Relaxed structures from a DFT study of Gd on In's site in In2O3 (Ia-3)

They can include metastable forms and reference structures, such as a clean host or a free molecule. Learned potentials proposed many of the starting structures, and made any amorphous part.

A periodic cell (GdIn31O48), relaxed in r2SCAN:
80
Lattice="0 0 -10.1568 0 10.1568 0 10.1568 0 0" pbc="T T T"
In 7.599 7.259 -10.146
In 2.566 7.933 -10.141
O 3.639 1.335 -9.187
O 6.489 3.743 -9.189
O 1.42 6.406 -9.186
O 8.662 8.777 -9.123
O 9.119 1.494 -8.779
O 0.971 3.64 -8.823
O 6.037 6.491 -8.809
O 4.131 8.729 -8.815
O 6.406 0.973 -8.738
O 3.737 4.111 -8.735
O 8.81 6.024 -8.732
O 1.378 9.12 -8.664
In 5.068 2.537 -7.964
In 10.137 7.588 -7.937
In 7.933 0.018 -7.592
In 2.194 5.069 -7.622
In 7.266 5.072 -7.615
In 2.897 10.143 -7.602
In 10.142 2.557 -7.261
In 5.083 7.612 -7.27
O 1.335 0.972 -6.519
O 8.806 4.119 -6.494
O 3.737 6.04 -6.508
O 6.412 9.186 -6.492
O 4.11 1.423 -6.421
O 6.039 3.65 -6.421
O 0.97 6.49 -6.417
O 9.182 8.735 -6.41
O 8.728 1.344 -6.027
O 1.422 3.738 -6.048
O 6.505 6.418 -6.043
O 3.665 8.807 -6.04
In 5.078 0 -5.081
In 10.155 -0.001 -5.082
In 2.536 2.195 -5.089
In 7.612 2.889 -5.075
In 5.077 5.077 -5.081
In 10.155 5.079 -5.081
In 2.543 7.267 -5.087
In 7.617 7.962 -5.072
O 6.491 1.349 -4.12
O 3.649 3.738 -4.119
O 8.732 6.419 -4.114
O 1.426 8.812 -4.135
O 0.972 1.421 -3.752
O 3.742 0.97 -3.669
O 9.185 3.667 -3.746
O 6.418 4.116 -3.653
O 1.349 6.038 -3.668
O 4.115 6.506 -3.741
O 6.045 8.733 -3.74
O 8.819 9.184 -3.643
In 5.071 2.544 -2.892
In 0.012 7.6 -2.9
In 7.258 0.012 -2.559
In 2.221 10.138 -2.571
In 2.888 5.084 -2.547
In 7.961 5.087 -2.541
In 0.017 2.568 -2.226
In 5.086 7.618 -2.197
O 8.776 1.036 -1.496
O 4.118 3.665 -1.352
O 1.343 4.132 -1.43
O 6.418 6.046 -1.426
O 1.035 8.663 -1.381
O 3.748 9.183 -1.424
O 6.023 1.427 -1.347
O 9.183 6.516 -1.338
O 1.494 1.38 -1.039
O 8.734 3.749 -0.976
O 3.665 6.413 -0.973
O 6.515 8.82 -0.975
Gd 0.001 0.001 -0.001
In 5.077 0 -0.003
In 7.587 2.222 -0.021
In 2.556 2.898 -0.016
In 5.077 5.078 -0.003
In 10.155 5.078 -0.003

A periodic cell (GdIn31O48, charge +2), relaxed in r2SCAN:
80
Lattice="0 0 -10.1568 0 10.1568 0 10.1568 0 0" pbc="T T T"
In 5.139 5.086 -10.15
In 7.525 2.272 -10.068
In 7.638 7.32 -10.145
In 2.771 7.784 -9.923
Gd 0.248 0.243 -9.781
O 3.628 1.328 -9.181
O 1.431 6.351 -9.186
O 8.769 8.858 -9.174
O 6.485 3.778 -9.138
O 9.026 1.586 -8.758
O 0.975 3.593 -8.815
O 8.814 6.014 -8.769
O 6.067 6.528 -8.805
O 4.237 8.754 -8.756
O 6.366 0.98 -8.72
O 3.757 4.133 -8.72
O 1.51 8.989 -8.67
In 10.135 7.546 -7.951
In 5.054 2.555 -7.921
In 7.898 -0.001 -7.593
In 2.199 5.043 -7.582
In 7.273 5.095 -7.591
In 2.97 10.127 -7.556
In 10.117 2.604 -7.206
In 5.094 7.583 -7.218
O 1.315 0.943 -6.611
O 8.803 4.148 -6.467
O 3.727 6.037 -6.483
O 9.188 8.717 -6.462
O 6.396 9.18 -6.486
O 4.117 1.416 -6.389
O 6.046 3.644 -6.402
O 0.973 6.49 -6.402
O 8.726 1.343 -6.048
O 1.422 3.733 -6.021
O 6.488 6.39 -6.032
O 3.645 8.797 -5.99
In 2.565 2.201 -5.105
In 7.613 2.878 -5.07
In 5.072 5.056 -5.063
In 10.155 5.09 -5.057
In 7.585 7.931 -5.125
In 5.086 10.143 -5.053
In 10.151 10.141 -5.128
In 2.528 7.26 -5.045
O 6.517 1.323 -4.098
O 3.657 3.719 -4.096
O 8.683 6.393 -4.117
O 1.398 8.797 -4
O 0.992 1.429 -3.829
O 8.723 9.173 -3.816
O 9.203 3.648 -3.735
O 4.098 6.48 -3.723
O 5.998 8.686 -3.736
O 3.779 0.97 -3.624
O 6.431 4.101 -3.644
O 1.314 6.066 -3.62
In 10.031 7.628 -2.97
In 5.122 2.54 -2.882
In 2.198 0.072 -2.586
In 2.895 5.07 -2.553
In 7.252 10.075 -2.6
In 7.971 5.054 -2.536
In 0.128 2.586 -2.279
In 5.064 7.585 -2.196
O 0.026 9.546 -1.69
O 9.193 0.537 -1.64
O 6.207 1.4 -1.351
O 1.371 4.146 -1.417
O 6.481 6.059 -1.411
O 4.185 3.652 -1.338
O 9.257 6.524 -1.339
O 3.521 9.113 -1.337
O 1.561 1.444 -1.045
O 8.772 3.575 -1.012
O 3.705 6.373 -0.959
O 6.442 8.82 -0.981
In 5.061 0.02 -0.012
In 2.616 2.956 -0.004
In -0.001 5.028 0

A periodic cell (GdIn31O48), relaxed in r2SCAN:
80
Lattice="0 0 -10.1568 0 10.1568 0 10.1568 0 0" pbc="T T T"
O 3.706 1.368 -9.233
O 6.511 3.735 -9.193
O 1.422 6.405 -9.195
O 8.693 8.807 -9.191
O 4.136 8.644 -8.88
O 9.184 1.419 -8.818
O 0.972 3.642 -8.815
O 6.063 6.482 -8.819
O 1.27 9.148 -8.783
O 6.412 0.962 -8.733
O 3.74 4.112 -8.734
O 8.817 6.032 -8.743
In 5.096 2.557 -7.957
In 10.129 7.6 -7.969
In 7.953 -0.001 -7.62
In 2.197 5.078 -7.62
In 7.281 5.077 -7.62
Gd 2.88 10.155 -7.62
In 10.129 2.556 -7.27
In 5.096 7.598 -7.284
O 1.271 1.01 -6.457
O 8.817 4.123 -6.496
O 3.741 6.043 -6.505
O 6.411 9.193 -6.507
O 4.137 1.512 -6.36
O 6.063 3.673 -6.42
O 0.973 6.514 -6.425
O 9.183 8.737 -6.421
O 8.694 1.348 -6.048
O 1.423 3.751 -6.045
O 6.511 6.42 -6.047
O 3.707 8.788 -6.007
In 5.093 0.021 -5.065
In 10.121 0.019 -5.058
In 7.615 2.896 -5.071
In 0.003 5.089 -5.079
In 5.082 5.081 -5.079
In 2.547 7.27 -5.071
In 7.613 7.964 -5.082
In 2.525 2.222 -5.05
O 6.51 1.351 -4.097
O 3.657 3.75 -4.1
O 8.73 6.422 -4.115
O 1.419 8.823 -4.128
O 0.962 1.429 -3.718
O 9.194 3.659 -3.736
O 6.42 4.115 -3.651
O 1.344 6.049 -3.654
O 4.115 6.5 -3.739
O 6.05 8.735 -3.739
O 3.734 0.976 -3.645
O 8.808 9.186 -3.65
In 5.082 2.543 -2.88
In 10.154 7.615 -2.897
In 2.192 -0.001 -2.542
In 7.27 -0.001 -2.541
In 2.884 5.078 -2.542
In 7.966 5.078 -2.542
In 10.154 2.541 -2.187
In 5.081 7.612 -2.204
O 8.808 0.969 -1.432
O 1.343 4.106 -1.43
O 6.42 6.04 -1.432
O 0.962 8.726 -1.364
O 3.733 9.179 -1.439
O 6.05 1.42 -1.344
O 4.115 3.655 -1.345
O 9.194 6.497 -1.347
O 1.419 1.333 -0.956
O 8.731 3.733 -0.969
O 3.657 6.406 -0.984
O 6.51 8.804 -0.986
In 7.614 2.191 -0.001
In 2.548 2.887 -0.012
In 0.003 5.067 -0.004
In 5.082 5.074 -0.005
In 7.614 7.259 -0.011
In 2.525 7.933 -0.033
In 5.093 10.134 -0.019
In 10.121 10.136 -0.025

A periodic cell (GdIn31O48, charge +2), relaxed in r2SCAN:
80
Lattice="0 0 -10.1568 0 10.1568 0 10.1568 0 0" pbc="T T T"
O 3.727 1.38 -9.267
O 6.519 3.743 -9.184
O 8.773 8.802 -9.178
O 1.398 6.587 -9.134
O 9.106 1.456 -8.862
O 4.058 8.616 -8.908
O 0.981 3.707 -8.838
O 6.061 6.504 -8.822
O 6.378 0.955 -8.722
O 3.738 4.126 -8.743
O 8.812 6.016 -8.742
O 0.98 9.631 -8.181
In 5.098 2.585 -7.963
In 10.039 7.543 -7.861
Gd 3.102 0.002 -7.617
In 7.933 0 -7.617
In 2.21 5.079 -7.619
In 7.27 5.08 -7.618
In 10.04 2.612 -7.375
In 5.097 7.573 -7.273
O 0.97 0.509 -7.061
O 8.812 4.14 -6.496
O 3.738 6.031 -6.493
O 6.376 9.203 -6.513
O 6.063 3.653 -6.414
O 0.981 6.448 -6.398
O 9.104 8.7 -6.374
O 4.06 1.545 -6.325
O 8.777 1.354 -6.058
O 1.399 3.567 -6.103
O 6.517 6.414 -6.051
O 3.724 8.779 -5.972
In 7.635 2.888 -5.076
In 0.013 5.05 -5.062
In 5.12 5.097 -5.07
In 5.107 0.014 -5.025
In 2.564 7.253 -5.048
In 7.588 7.929 -5.041
In 10.068 10.106 -5.036
In 2.609 2.302 -4.947
O 6.532 1.347 -4.112
O 3.707 3.795 -4.078
O 8.754 6.406 -4.102
O 1.418 8.816 -4.092
O 0.993 1.401 -3.848
O 9.221 3.636 -3.747
O 6.458 4.118 -3.658
O 4.139 6.509 -3.736
O 6.069 8.739 -3.726
O 3.763 1.001 -3.609
O 1.36 6.034 -3.647
O 8.818 9.151 -3.601
In 5.14 2.568 -2.865
In 0.017 7.601 -2.865
In 2.215 0 -2.539
In 7.283 0 -2.54
In 2.913 5.079 -2.54
In 7.993 5.078 -2.54
In 0.016 2.553 -2.215
In 5.139 7.589 -2.213
O 8.819 1.004 -1.479
O 3.762 9.156 -1.469
O 6.07 1.417 -1.353
O 1.36 4.121 -1.434
O 6.458 6.039 -1.423
O 4.14 3.649 -1.344
O 9.22 6.52 -1.333
O 0.992 8.754 -1.232
O 1.419 1.339 -0.985
O 8.755 3.75 -0.978
O 3.707 6.363 -1.002
O 6.532 8.809 -0.967
In 2.609 7.856 -0.129
In 5.109 10.143 -0.055
In 10.066 0.049 -0.045
In 7.59 2.227 -0.039
In 2.565 2.905 -0.034
In 0.015 5.106 -0.019
In 5.12 5.061 -0.01
In 7.634 7.268 -0.004

A periodic cell (GdIn63O96), relaxed in r2SCAN:
160
Lattice="-10.1568 -10.1568 0 -10.1568 0 -10.1568 0 -10.1568 -10.1568" pbc="T T T"
O -11.622 -11.503 -19.345
O -14.275 -13.812 -18.972
O -16.581 -16.201 -18.889
In -13.04 -15.228 -17.772
In -12.366 -10.156 -17.774
In -15.242 -12.696 -17.431
In -10.185 -7.608 -17.42
O -16.58 -14.267 -16.66
O -13.905 -11.126 -16.659
O -14.253 -16.642 -16.576
O -11.132 -11.576 -16.577
O -8.877 -9.153 -16.619
O -16.184 -18.811 -16.522
O -18.898 -16.564 -16.199
O -13.815 -13.888 -16.204
O -11.622 -8.811 -16.202
In -15.224 -20.294 -15.218
In -12.694 -17.422 -15.234
In -15.236 -15.232 -15.234
In -10.155 -15.229 -15.237
In -17.777 -13.039 -15.236
In -12.701 -12.35 -15.238
In -10.189 -10.135 -15.219
In -7.634 -7.935 -15.207
O -13.802 -18.963 -14.256
O -16.659 -16.565 -14.256
O -11.582 -13.891 -14.268
O -8.738 -11.489 -14.276
O -13.822 -8.815 -14.263
O -11.121 -16.656 -13.894
O -16.207 -13.808 -13.898
O -14.27 -11.58 -13.896
O -9.196 -8.729 -13.874
O -11.132 -6.503 -13.891
O -13.893 -16.199 -13.809
O -18.976 -14.265 -13.809
O -8.816 -14.263 -13.808
O -11.506 -11.126 -13.806
O -6.426 -9.181 -13.799
In -15.235 -17.768 -13.036
In -10.159 -12.694 -13.042
In -17.433 -15.236 -12.697
In -12.35 -15.235 -12.696
In -13.045 -10.155 -12.698
In -7.967 -10.155 -12.691
In -2.889 -10.159 -12.693
In -12.359 -5.079 -12.695
In -15.236 -12.701 -12.357
In -5.086 -12.695 -12.354
In -10.159 -17.774 -12.349
In -10.164 -7.615 -12.342
O -11.506 -19.343 -11.586
O -8.816 -16.206 -11.584
O -13.894 -14.27 -11.583
O -16.583 -11.132 -11.592
O -6.426 -11.127 -11.581
O -11.504 -9.19 -11.579
O -8.819 -6.048 -11.582
O -11.121 -13.815 -11.498
O -19.353 -11.583 -11.518
O -9.193 -11.582 -11.5
O -14.268 -8.735 -11.501
O -4.114 -8.732 -11.496
O -6.051 -6.507 -11.494
O -11.131 -3.655 -11.5
O -11.583 -16.579 -11.123
O -16.66 -13.906 -11.137
O -6.51 -13.893 -11.125
O -13.803 -11.506 -11.135
O -3.665 -11.499 -11.128
O -8.739 -8.816 -11.117
O -11.59 -6.421 -11.124
In -7.614 -17.426 -10.166
In -10.155 -15.241 -10.154
In -5.085 -15.234 -10.156
In -12.693 -13.048 -10.159
In -17.791 -12.379 -10.186
In -7.622 -12.352 -10.156
In -15.224 -10.175 -10.172
In -10.162 -10.159 -10.155
In -5.086 -10.156 -10.157
In -12.702 -7.965 -10.157
In -2.545 -7.963 -10.154
In -7.622 -7.274 -10.155
In -10.162 -5.084 -10.159
In -5.079 -5.081 -10.158
In -12.711 -2.888 -10.163
O -8.735 -13.895 -9.187
O -11.586 -11.502 -9.188
O -16.615 -8.792 -9.224
O -6.509 -8.816 -9.187
O -13.808 -6.415 -9.189
O -3.658 -6.424 -9.188
O -8.74 -3.749 -9.192
O -16.186 -11.659 -8.868
O -9.189 -16.668 -8.81
O -14.253 -13.826 -8.816
O -6.053 -11.582 -8.816
O -11.132 -8.733 -8.815
O -0.976 -8.738 -8.814
O -9.193 -6.506 -8.815
O -8.876 -1.003 -8.774
O -11.495 -14.272 -8.731
O -8.821 -11.127 -8.732
O -13.9 -9.194 -8.727
O -3.748 -9.188 -8.733
O -6.423 -6.047 -8.732
O -11.507 -4.116 -8.741
In -10.161 -12.697 -7.961
In -15.222 -7.597 -7.956
In -5.085 -7.619 -7.961
In -10.183 -2.549 -7.972
In -7.966 -15.235 -7.615
Gd -17.443 -10.155 -7.617
In -12.352 -10.157 -7.617
In -7.279 -10.156 -7.619
In -7.966 -5.079 -7.62
In -2.884 -5.085 -7.619
In -10.16 -7.618 -7.274
In -5.066 -2.56 -7.278
O -13.901 -11.119 -6.507
O -8.821 -9.188 -6.503
O -11.494 -6.042 -6.504
O -1.352 -6.041 -6.494
O -6.425 -4.112 -6.503
O -9.193 -13.806 -6.419
O -11.131 -11.582 -6.419
O -6.054 -8.733 -6.42
O -4.119 -6.501 -6.42
O -9.188 -3.644 -6.424
O -6.51 -11.498 -6.05
O -11.586 -8.812 -6.046
O -8.735 -6.418 -6.048
O -3.651 -3.741 -6.045
O -6.458 -1.364 -6.01
In -12.702 -12.349 -5.078
In -10.162 -10.155 -5.079
In -5.086 -10.158 -5.079
In -7.623 -7.962 -5.079
In -2.555 -7.269 -5.073
In -5.085 -5.08 -5.08
In -0.006 -5.073 -5.075
In -7.613 -2.887 -5.068
O -8.738 -11.497 -4.118
O -6.509 -6.421 -4.111
O -1.433 -3.736 -4.11
O -11.503 -11.123 -3.656
O -6.426 -9.186 -3.654
O -9.194 -8.73 -3.735
O -3.746 -6.045 -3.651
O -6.047 -3.661 -3.733
O -4.11 -1.421 -3.734
In -10.165 -12.697 -2.892
In -5.085 -7.618 -2.882
In -7.967 -10.158 -2.544
In -7.275 -5.079 -2.54
O -3.746 -4.112 -1.427
O -6.048 -6.497 -1.345
O -8.739 -8.823 -0.96
In -0.034 -0.021 -0.016

A periodic cell (GdIn63O96, charge +2), relaxed in r2SCAN:
160
Lattice="-10.1568 -10.1568 0 -10.1568 0 -10.1568 0 -10.1568 -10.1568" pbc="T T T"
O -11.571 -11.511 -19.336
O -14.281 -13.813 -18.972
O -16.586 -16.213 -18.897
O -9.184 -10.678 -18.336
In -13.061 -15.243 -17.772
In -12.42 -10.158 -17.775
In -10.296 -7.56 -17.519
In -15.275 -12.701 -17.441
O -9.19 -9.647 -17.22
O -16.604 -14.291 -16.656
O -13.945 -11.128 -16.661
O -14.273 -16.664 -16.573
O -16.271 -18.777 -16.495
O -11.237 -11.61 -16.545
O -18.939 -16.751 -16.252
O -13.837 -13.896 -16.219
O -11.569 -8.805 -16.214
In -12.692 -17.432 -15.239
In -15.227 -15.218 -15.236
In -10.164 -15.242 -15.225
In -17.794 -13.048 -15.227
In -12.763 -12.377 -15.209
In -10.27 -10.207 -15.211
In -5.05 -10.15 -15.176
In -10.172 -5.1 -15.227
In -7.567 -7.867 -15.114
O -11.595 -13.899 -14.268
O -8.762 -11.485 -14.31
O -13.823 -8.821 -14.284
O -13.806 -18.966 -14.25
O -16.634 -16.527 -14.23
O -9.193 -8.751 -14.027
O -11.129 -16.663 -13.897
O -16.21 -13.803 -13.902
O -14.291 -11.564 -13.897
O -11.128 -6.521 -13.903
O -13.89 -16.198 -13.816
O -18.985 -14.285 -13.809
O -8.818 -14.259 -13.807
O -11.533 -11.153 -13.785
O -6.415 -9.169 -13.779
In -15.205 -17.754 -13.013
In -10.168 -12.708 -13.038
In -17.436 -15.237 -12.696
In -12.349 -15.237 -12.696
In -7.968 -10.18 -12.717
In -2.894 -10.172 -12.688
In -13.051 -10.143 -12.704
In -12.362 -5.08 -12.695
In -10.167 -17.762 -12.353
In -15.205 -12.719 -12.38
In -10.163 -7.615 -12.374
In -5.086 -12.7 -12.343
O -11.532 -19.318 -11.609
O -8.818 -16.211 -11.587
O -13.89 -14.274 -11.576
O -16.571 -11.146 -11.613
O -6.433 -11.133 -11.593
O -11.495 -9.178 -11.605
O -8.828 -6.03 -11.583
O -11.128 -13.81 -11.495
O -9.195 -11.579 -11.517
O -14.254 -8.72 -11.512
O -4.133 -8.749 -11.494
O -6.054 -6.514 -11.49
O -11.128 -3.639 -11.489
O -19.347 -11.563 -11.367
O -16.634 -13.946 -11.162
O -8.745 -8.805 -11.19
O -11.594 -16.573 -11.123
O -6.514 -13.897 -11.124
O -13.806 -11.505 -11.142
O -3.666 -11.493 -11.109
O -11.581 -6.412 -11.138
In -17.721 -12.447 -10.277
In -7.611 -17.418 -10.183
In -10.162 -15.229 -10.167
In -5.086 -15.229 -10.165
In -12.691 -13.04 -10.154
In -7.635 -12.359 -10.16
In -15.205 -10.163 -10.216
In -10.168 -10.159 -10.174
In -5.115 -10.159 -10.152
In -0.115 -10.11 -10.183
In -12.692 -7.954 -10.166
In -2.605 -7.938 -10.183
In -7.638 -7.268 -10.163
In -10.17 -5.059 -10.164
In -5.069 -5.098 -10.155
In -12.722 -2.885 -10.161
O -16.59 -8.788 -9.262
O -8.742 -13.899 -9.181
O -11.59 -11.495 -9.185
O -6.545 -8.808 -9.188
O -13.808 -6.416 -9.2
O -3.678 -6.419 -9.173
O -8.78 -3.565 -9.141
O -16.269 -11.692 -8.897
O -9.2 -16.667 -8.829
O -14.272 -13.807 -8.819
O -6.079 -11.581 -8.818
O -11.132 -8.724 -8.829
O -1.079 -8.707 -8.849
O -9.2 -6.442 -8.82
O -11.505 -14.275 -8.728
O -8.841 -11.127 -8.741
O -13.925 -9.204 -8.72
O -3.787 -9.185 -8.73
O -6.447 -6.024 -8.736
O -11.529 -4.13 -8.743
In -10.167 -12.707 -7.955
In -15.215 -7.577 -7.975
In -5.118 -7.613 -7.951
In -10.295 -2.599 -7.876
In -7.971 -15.258 -7.629
Gd -17.232 -10.156 -7.618
In -12.353 -10.157 -7.617
In -7.307 -10.157 -7.619
In -7.97 -5.056 -7.606
In -2.903 -5.071 -7.62
In -10.167 -7.609 -7.279
In -5.058 -2.58 -7.261
O -13.925 -11.109 -6.514
O -8.841 -9.188 -6.494
O -11.506 -6.04 -6.507
O -1.372 -6.03 -6.493
O -6.429 -4.099 -6.497
O -9.202 -13.872 -6.414
O -11.132 -11.592 -6.406
O -6.081 -8.733 -6.418
O -4.124 -6.501 -6.42
O -9.201 -3.648 -6.406
O -8.743 -6.415 -6.053
O -6.546 -11.508 -6.048
O -11.591 -8.821 -6.049
O -3.65 -3.741 -6.035
O -6.433 -1.368 -5.974
In -12.691 -12.361 -5.069
In -10.167 -10.155 -5.061
In -5.118 -10.155 -5.085
In -7.636 -7.955 -5.075
In -2.565 -7.274 -5.075
In -5.085 -5.084 -5.071
In -7.611 -2.895 -5.053
O -6.513 -6.417 -4.113
O -1.424 -3.747 -4.096
O -8.743 -11.51 -4.045
O -9.195 -8.733 -3.719
O -3.741 -6.048 -3.653
O -6.047 -3.658 -3.731
O -4.097 -1.435 -3.724
O -11.493 -11.136 -3.63
O -6.433 -9.18 -3.643
In -10.163 -12.7 -2.86
In -5.085 -7.613 -2.894
In -7.968 -10.133 -2.518
In -7.275 -5.079 -2.541
O -3.741 -4.108 -1.426
O -6.047 -6.499 -1.349
O -8.762 -8.829 -0.924

A periodic cell (GdIn31O48, charge +2), relaxed in HSE06:
80
Lattice="0 0 -10.1568 0 10.1568 0 10.1568 0 0" pbc="T T T"
O 3.737 1.392 -9.278
O 6.508 3.746 -9.188
O 8.772 8.809 -9.175
O 1.398 6.602 -9.133
O 9.101 1.469 -8.863
O 4.057 8.614 -8.907
O 0.972 3.724 -8.833
O 6.065 6.499 -8.811
O 6.378 0.956 -8.72
O 3.73 4.128 -8.748
O 8.809 6.027 -8.739
O 0.975 9.655 -8.169
In 5.097 2.59 -7.975
In 10.043 7.545 -7.872
Gd 3.099 -0.001 -7.617
In 7.93 -0.001 -7.618
In 2.204 5.079 -7.619
In 7.267 5.078 -7.618
In 10.043 2.613 -7.365
In 5.097 7.567 -7.261
O 0.973 0.495 -7.072
O 8.809 4.13 -6.497
O 3.73 6.028 -6.489
O 6.378 9.201 -6.516
O 6.066 3.658 -6.425
O 0.972 6.433 -6.403
O 9.101 8.687 -6.374
O 4.058 1.542 -6.329
O 8.774 1.348 -6.062
O 1.398 3.553 -6.104
O 6.508 6.41 -6.048
O 3.737 8.764 -5.956
In 7.628 2.879 -5.08
In 0.009 5.048 -5.06
In 5.114 5.085 -5.071
In 5.113 0.001 -5.018
In 2.619 2.299 -4.95
In 2.563 7.247 -5.043
In 7.595 7.922 -5.047
In 10.066 10.101 -5.036
O 6.527 1.339 -4.107
O 3.704 3.791 -4.067
O 8.755 6.403 -4.091
O 1.411 8.806 -4.078
O 1.003 1.395 -3.865
O 9.214 3.637 -3.75
O 6.456 4.103 -3.661
O 1.363 6.036 -3.653
O 4.141 6.501 -3.737
O 6.091 8.737 -3.727
O 3.767 1 -3.608
O 8.827 9.151 -3.606
In 5.138 2.562 -2.859
In 0.018 7.601 -2.86
In 2.215 0 -2.54
In 7.294 0 -2.54
In 2.914 5.078 -2.539
In 7.984 5.078 -2.54
In 0.018 2.556 -2.22
In 5.137 7.594 -2.221
O 8.827 1.006 -1.474
O 3.766 9.157 -1.471
O 6.091 1.419 -1.352
O 1.363 4.119 -1.426
O 6.456 6.053 -1.418
O 4.141 3.655 -1.342
O 9.215 6.519 -1.33
O 1.004 8.762 -1.216
O 1.411 1.349 -1.002
O 8.754 3.753 -0.988
O 3.705 6.365 -1.012
O 6.525 8.817 -0.973
In 2.618 7.858 -0.13
In 5.112 10.155 -0.061
In 10.066 0.054 -0.044
In 7.595 2.234 -0.032
In 2.562 2.909 -0.036
In 0.009 5.109 -0.019
In 5.114 5.071 -0.009
In 7.628 7.277 0

A periodic cell (GdIn31O48), relaxed in HSE06:
80
Lattice="0 0 -10.1568 0 10.1568 0 10.1568 0 0" pbc="T T T"
In 7.615 2.189 -10.156
O 3.713 1.372 -9.235
O 6.509 3.733 -9.19
O 1.421 6.401 -9.194
O 8.692 8.806 -9.19
O 4.135 8.644 -8.879
O 9.181 1.416 -8.816
O 0.974 3.644 -8.813
O 6.066 6.479 -8.816
O 1.268 9.137 -8.791
O 6.412 0.963 -8.734
O 3.737 4.112 -8.738
O 8.817 6.035 -8.745
In 5.096 2.561 -7.96
In 10.129 7.601 -7.972
Gd 2.87 0 -7.62
In 7.954 -0.001 -7.62
In 2.197 5.077 -7.62
In 7.281 5.078 -7.62
In 10.13 2.554 -7.268
In 5.097 7.594 -7.28
O 8.818 4.12 -6.495
O 3.738 6.044 -6.503
O 6.412 9.192 -6.505
O 1.269 1.019 -6.448
O 4.136 1.511 -6.361
O 6.066 3.676 -6.424
O 0.975 6.512 -6.427
O 9.181 8.739 -6.424
O 8.693 1.35 -6.05
O 1.421 3.755 -6.046
O 6.51 6.421 -6.049
O 3.712 8.784 -6.006
In 5.093 0.018 -5.061
In 10.122 0.021 -5.061
In 7.613 2.895 -5.072
In 0.004 5.088 -5.079
In 5.081 5.08 -5.081
In 2.548 7.268 -5.07
In 7.614 7.966 -5.084
In 2.524 2.227 -5.048
O 6.506 1.351 -4.094
O 3.659 3.749 -4.096
O 8.734 6.425 -4.113
O 1.417 8.822 -4.128
O 0.965 1.427 -3.715
O 9.19 3.661 -3.734
O 6.421 4.112 -3.654
O 1.346 6.052 -3.657
O 4.114 6.497 -3.739
O 6.055 8.738 -3.737
O 8.809 9.186 -3.655
O 3.73 0.979 -3.648
In 5.08 2.542 -2.878
In 10.155 7.616 -2.898
In 2.191 -0.001 -2.541
In 7.272 -0.001 -2.541
In 2.886 5.078 -2.542
In 7.966 5.078 -2.542
In -0.001 2.54 -2.185
In 5.08 7.613 -2.205
O 8.809 0.969 -1.428
O 1.347 4.104 -1.426
O 6.421 6.044 -1.428
O 0.965 8.728 -1.368
O 3.731 9.176 -1.436
O 6.056 1.417 -1.346
O 4.113 3.659 -1.345
O 9.191 6.494 -1.349
O 1.418 1.333 -0.955
O 8.734 3.731 -0.971
O 3.66 6.407 -0.988
O 6.505 8.803 -0.989
In 2.547 2.887 -0.013
In 0.004 5.067 -0.004
In 5.081 5.075 -0.003
In 7.613 7.261 -0.011
In 2.524 7.929 -0.035
In 5.093 10.137 -0.022
In 10.123 10.134 -0.022

A periodic cell (GdIn31O48, charge +1, net moment 1 μB), relaxed in HSE06:
80
Lattice="0 0 -10.1568 0 10.1568 0 10.1568 0 0" pbc="T T T"
O 3.708 1.37 -9.258
O 6.523 3.743 -9.166
O 1.423 6.409 -9.196
O 8.706 8.805 -9.193
O 4.137 8.641 -8.887
O 6.417 0.95 -8.751
O 9.183 1.408 -8.811
O 0.968 3.649 -8.809
O 3.735 4.122 -8.752
O 8.827 6.042 -8.752
O 6.069 6.482 -8.828
O 1.282 9.149 -8.774
In 5.09 2.548 -8.092
In 10.135 7.602 -7.973
In 7.301 5.101 -7.661
Gd 2.871 0.01 -7.643
In 2.187 5.082 -7.622
In 7.954 10.143 -7.622
In 10.119 2.555 -7.273
In 5.088 7.588 -7.293
O 8.728 4.094 -6.484
O 3.734 6.051 -6.498
O 6.415 9.156 -6.503
O 1.312 1.043 -6.425
O 5.956 3.531 -6.372
O 0.965 6.508 -6.428
O 9.183 8.736 -6.426
O 4.23 1.626 -6.338
O 6.502 6.346 -6.068
O 8.714 1.337 -6.048
O 1.378 3.762 -6.044
O 3.714 8.818 -6.01
In 10.131 0.007 -5.055
In 10.137 5.098 -5.079
In 2.533 7.278 -5.074
In 7.622 7.94 -5.092
In 2.484 2.257 -5.009
In 7.639 2.845 -5.019
In 5.05 5.094 -5.042
In 5.111 10.14 -5.033
O 6.505 1.323 -4.079
O 3.641 3.757 -4.081
O 8.72 6.414 -4.115
O 1.421 8.823 -4.124
O 3.724 0.981 -3.678
O 0.952 1.423 -3.703
O 9.193 3.66 -3.729
O 6.417 4.097 -3.674
O 1.332 6.055 -3.66
O 4.094 6.513 -3.738
O 6.071 8.707 -3.741
O 8.812 9.173 -3.659
In 5.075 2.534 -2.872
In 10.153 7.614 -2.894
In 2.865 5.091 -2.536
In 7.959 5.072 -2.542
In 7.288 10.138 -2.534
In 2.191 10.154 -2.541
In 10.149 2.538 -2.176
In 5.082 7.608 -2.206
O 8.813 0.965 -1.427
O 1.337 4.105 -1.428
O 6.419 6.038 -1.433
O 9.188 6.49 -1.356
O 0.968 8.726 -1.361
O 3.737 9.178 -1.449
O 6.059 1.417 -1.343
O 4.112 3.659 -1.345
O 1.421 1.333 -0.955
O 8.727 3.731 -0.967
O 3.657 6.41 -0.995
O 6.511 8.796 -0.996
In 7.63 2.181 -0.007
In 2.531 2.898 -0.025
In 0.005 5.073 -0.011
In 5.075 5.09 -0.019
In 7.626 7.266 -0.026
In 2.527 7.928 -0.043
In 5.1 10.118 -0.039
In 10.127 10.134 -0.026
